Computed properties of BaCaAu2Si2 (Pmm2)

The starting structure is that of BaSi2 (P6/mmm), with half of the Si replaced by Au and half of the Ba replaced by Ca in one ordered arrangement.

How was it computed?
PBEsol: plane-wave DFT (VASP), gave the structure
PET-OMAD-S: machine-learned potential, relaxed for itself

Computing times, on virtual CPUs of a shared server
Method | k-points | One run
PBEsol (VASP) | 9×9×6 | 2.8 min on 1 CPU
PET-OMAD-S | n/a | under 1 s on 1 CPU
One run is the wall time to compute the 6-atom cell from scratch, at fixed geometry with those k-points, plus any analysis of its bands, orbitals and charges, which differs between methods.

The density of states is a broadened average over interpolated bands, and can be 20% or more from the value at the Fermi level itself. The k-mesh alone can make changes of about 3% in the density of states, so its trend here is hardly resolved.

What does the calculation predict?
Formation energy (eV/atom): PBEsol gives −0.602, PET-OMAD-S gives −0.622
Volume per atom (Å³): PBEsol gives 24.24, PET-OMAD-S gives 23.99
Bulk modulus (GPa): PET-OMAD-S gives 63
Density of states at E_F (states/eV per atom): PBEsol gives 0.57

It has no band gap in PBEsol.

What is known of its stability?
At 0 K, PET-OMAD-S finds no imaginary vibration in a supercell of 24 atoms.

Where are the atoms?
Orthorhombic, Pmm2 (No. 25), with a = 4.237 Å, b = 4.614 Å, c = 7.439 Å
Si 1d (1/2, 1/2, 0.839), 1b (0, 1/2, 0.324)
Ca 1a (0, 0, 0.005)
Ba 1c (1/2, 0, 0.499)
Au 1b (0, 1/2, 0.672), 1d (1/2, 1/2, 0.160)